Relaxed structures: Ge6S3Se2Te

One point defect at a time was put into Ge6S3Se2Te: Se-on-Ge antisite (next to 4 S, 1 Se and 1 Te); S-on-Se antisite (site 2 of 2); Te-on-Se antisite (site 2 of 2). The perfect cell has 36 atoms. Its lattice was held, and the atoms relaxed.

Ge6S3Se2Te (Cm), relaxed in PBEsol:
{"group": "Cm", "cell": {"a": 12.895, "b": 3.88, "c": 11.252, "beta": 112.13}, "sites": [["Ge", "2a", 0.1521, 0.5, 0.827], ["Ge", "2a", 0.1581, 0.5, 0.3426], ["Ge", "2a", 0.3284, 0, 0.6672], ["Ge", "2a", 0.3386, 0, 0.1667], ["Ge", "2a", 0.4703, 0.5, 0.9662], ["Ge", "2a", 0.4914, 0.5, 0.4829], ["S", "2a", 0.0117, 0, 0.7707], ["S", "2a", 0.0219, 0, 0.2817], ["S", "2a", 0.3321, 0, 0.8979], ["Se", "2a", 0.18, 0.5, 0.5955], ["Se", "2a", 0.3418, 0, 0.4091], ["Te", "2a", 0.1737, 0.5, 0.0924]]}

A neutral Se-on-Ge antisite (next to 4 S, 1 Se and 1 Te) in Ge6S3Se2Te (Cm), 36-atom cell, relaxed in PBEsol:
36
Lattice="6.4459 -5.8194 0.1454 6.4459 5.8194 0.1454 -4.4728 0 10.3246" pbc="T T T"
Te 1.857 -1.988 0.962
Te 1.857 1.988 0.962
Te 8.487 0 1.579
Ge 3.635 0 1.758
Ge 3.78 -3.766 1.939
Ge 3.78 3.766 1.939
S -0.912 0 2.9
S 5.532 -1.88 3.092
S 5.532 1.88 3.092
Ge 7.026 -3.863 3.703
Ge 7.026 3.863 3.703
Ge 6.852 0 4.028
Se 2.617 -3.886 4.329
Se 2.589 0 4.251
Se 2.617 3.886 4.329
Ge 4.195 -1.902 5.162
Ge 4.195 1.902 5.162
Ge 10.695 0 5.267
Se -0.325 -1.947 6.153
Se -0.325 1.947 6.153
Se 5.836 0 6.347
Ge 1.252 0 6.928
Ge 7.65 -1.925 7.25
Ge 7.65 1.925 7.25
S 2.969 -2.297 7.742
S 2.969 2.297 7.742
S -3.3 0 7.901
Ge 4.689 -3.905 8.643
Ge 4.689 3.905 8.643
S 0.25 0 9.224
S 0.318 -3.86 9.371
Se 3.95 0 9.382
S 0.318 3.86 9.371
Ge 1.917 -1.848 9.898
Ge 1.917 1.848 9.898
Ge 8.157 0 10.219

A neutral S-on-Se antisite (site 2 of 2) in Ge6S3Se2Te (Cm), 36-atom cell, relaxed in PBEsol:
36
Lattice="6.4459 -5.8194 0.1454 6.4459 5.8194 0.1454 -4.4728 0 10.3246" pbc="T T T"
Te 1.825 -1.941 1.004
Te 1.825 1.941 1.004
Te 8.268 0 1.147
Ge 3.616 -3.878 1.821
Ge 3.619 0 1.83
Ge 3.616 3.878 1.821
S -0.969 0 2.918
S 5.481 -1.925 3.084
S 5.481 1.925 3.084
Ge 6.959 -3.877 3.736
Ge 6.959 3.877 3.736
Ge 6.951 0 3.783
Se 2.602 -3.865 4.332
Se 2.578 0 4.324
Se 2.602 3.865 4.332
Ge 4.185 -1.931 5.151
Ge 4.185 1.931 5.151
Ge 10.642 0 5.278
Se -0.347 -1.955 6.198
Se -0.347 1.955 6.198
S 6.155 0 6.359
Ge 1.244 0 6.985
Ge 7.651 -1.866 7.107
Ge 7.651 1.866 7.107
S -3.309 0 7.953
S 3.142 -1.945 8.093
S 3.142 1.945 8.093
Ge 4.692 -3.87 8.72
Ge 4.728 0 8.7
Ge 4.692 3.87 8.72
S 0.272 0 9.358
S 6.695 -1.926 9.498
S 6.695 1.926 9.498
Ge 1.737 -1.943 10.095
Ge 1.737 1.943 10.095
Ge 8.176 0 10.253

A neutral Te-on-Se antisite (site 2 of 2) in Ge6S3Se2Te (Cm), 36-atom cell, relaxed in PBEsol:
36
Lattice="6.4459 -5.8194 0.1454 6.4459 5.8194 0.1454 -4.4728 0 10.3246" pbc="T T T"
Te 1.826 -1.939 1.003
Te 1.826 1.939 1.003
Te 8.284 0 1.157
Ge 3.634 -3.881 1.815
Ge 3.618 0 1.801
Ge 3.634 3.881 1.815
S -0.993 0 2.915
S 5.443 -1.963 3.035
S 5.443 1.963 3.035
Ge 6.938 -3.885 3.722
Ge 6.948 0 3.653
Ge 6.938 3.885 3.722
Se 2.533 -3.91 4.291
Se 2.57 0 4.314
Se 2.533 3.91 4.291
Ge 4.14 -1.966 5.09
Ge 4.14 1.966 5.09
Ge 10.587 0 5.271
Se -0.339 -1.921 6.2
Se -0.339 1.921 6.2
Te 6.073 0 6.34
Ge 1.318 -3.78 7.013
Ge 1.252 0 6.983
Ge 1.318 3.78 7.013
S -3.281 0 7.969
S 3.169 -1.917 8.144
S 3.169 1.917 8.144
Ge 4.732 -3.89 8.744
Ge 4.732 3.89 8.744
Ge 4.671 0 8.799
S 0.295 -3.856 9.376
S 0.252 0 9.371
S 0.295 3.856 9.376
Ge 1.743 -1.934 10.143
Ge 1.743 1.934 10.143
Ge 8.205 0 10.264
